Relaxed structures: NbRu2IrO8

A uniaxial stress strained NbRu2IrO8 along [001]. Positive strain is tensile. Indices refer to the conventional cell of the ordered crystal (Cmm2). On the tetragonal axes of the simpler crystal in which Nb and Ir aren't told apart, [001] is of the type <001>. The atoms and the rest of the lattice relaxed, so that the only stress is the imposed one.

NbRu2IrO8 (Cmm2), -1% uniaxial strain along [001], relaxed in LDA (VASP):
{"group": "Cmm2", "cell": {"a": 6.438, "b": 6.564, "c": 5.987}, "sites": [["Ir", "2a", 0, 0, 0.994], ["Nb", "2b", 0, 0.5, 0.2639], ["O", "4d", 0.192, 0, 0.2516], ["O", "4d", 0.2037, 0, 0.7453], ["O", "4e", 0, 0.2914, 0.4947], ["O", "4e", 0, 0.3039, 0.0036], ["Ru", "2a", 0, 0, 0.5069], ["Ru", "2b", 0, 0.5, 0.7448]]}

NbRu2IrO8 (Cmm2), +1% uniaxial strain along [001], relaxed in LDA (VASP):
{"group": "Cmm2", "cell": {"a": 6.384, "b": 6.512, "c": 6.108}, "sites": [["Ir", "2a", 0, 0, 0.995], ["Nb", "2b", 0, 0.5, 0.2641], ["O", "4d", 0.1909, 0, 0.2507], ["O", "4d", 0.1996, 0, 0.7458], ["O", "4e", 0, 0.2935, 0.4948], ["O", "4e", 0, 0.3061, 0.0035], ["Ru", "2a", 0, 0, 0.5056], ["Ru", "2b", 0, 0.5, 0.746]]}

NbRu2IrO8 (Cmm2), +2% uniaxial strain along [001], relaxed in LDA (VASP):
{"group": "Cmm2", "cell": {"a": 6.36, "b": 6.485, "c": 6.168}, "sites": [["Ir", "2a", 0, 0, 0.9953], ["Nb", "2b", 0, 0.5, 0.264], ["O", "4d", 0.1903, 0, 0.2503], ["O", "4d", 0.198, 0, 0.746], ["O", "4e", 0, 0.2947, 0.4948], ["O", "4e", 0, 0.3071, 0.0033], ["Ru", "2a", 0, 0, 0.5052], ["Ru", "2b", 0, 0.5, 0.7467]]}

NbRu2IrO8 (Cmm2), +2% uniaxial strain along [001], other dimensions held, relaxed in LDA (VASP):
{"group": "Cmm2", "cell": {"a": 6.41, "b": 6.538, "c": 6.168}, "sites": [["Ir", "2a", 0, 0, 0.9954], ["Nb", "2b", 0, 0.5, 0.2636], ["O", "4d", 0.1906, 0, 0.2506], ["O", "4d", 0.1984, 0, 0.746], ["O", "4e", 0, 0.2944, 0.4943], ["O", "4e", 0, 0.3065, 0.0038], ["Ru", "2a", 0, 0, 0.5052], ["Ru", "2b", 0, 0.5, 0.7467]]}
